Relaxed structures: Ti2RuFeO6

Hydrostatic pressure was applied to Ti2RuFeO6. The atoms and the lattice relaxed at each pressure.

Ti2RuFeO6 (R3), at 1.5 GPa, relaxed in PBEsol:
{"group": "R3", "cell": {"a": 4.769, "c": 14.486}, "sites": [["Fe", "3a", 0, 0, 0.7047], ["O", "9b", 0.005, 0.6679, 0.4465], ["O", "9b", 0.0082, 0.3215, 0.6187], ["Ru", "3a", 0, 0, 0.2048], ["Ti", "3a", 0, 0, 0.0257], ["Ti", "3a", 0, 0, 0.5229]]}

Ti2RuFeO6 (R3), at 3 GPa, relaxed in PBEsol:
{"group": "R3", "cell": {"a": 4.757, "c": 14.476}, "sites": [["Fe", "3a", 0, 0, 0.7046], ["O", "9b", 0.0055, 0.6682, 0.4465], ["O", "9b", 0.008, 0.3217, 0.6187], ["Ru", "3a", 0, 0, 0.2048], ["Ti", "3a", 0, 0, 0.0259], ["Ti", "3a", 0, 0, 0.523]]}

Ti2RuFeO6 (R3), at 4.5 GPa, relaxed in PBEsol:
{"group": "R3", "cell": {"a": 4.745, "c": 14.467}, "sites": [["Fe", "3a", 0, 0, 0.7045], ["O", "9b", 0.006, 0.6685, 0.4465], ["O", "9b", 0.0078, 0.322, 0.6187], ["Ru", "3a", 0, 0, 0.2047], ["Ti", "3a", 0, 0, 0.026], ["Ti", "3a", 0, 0, 0.5231]]}
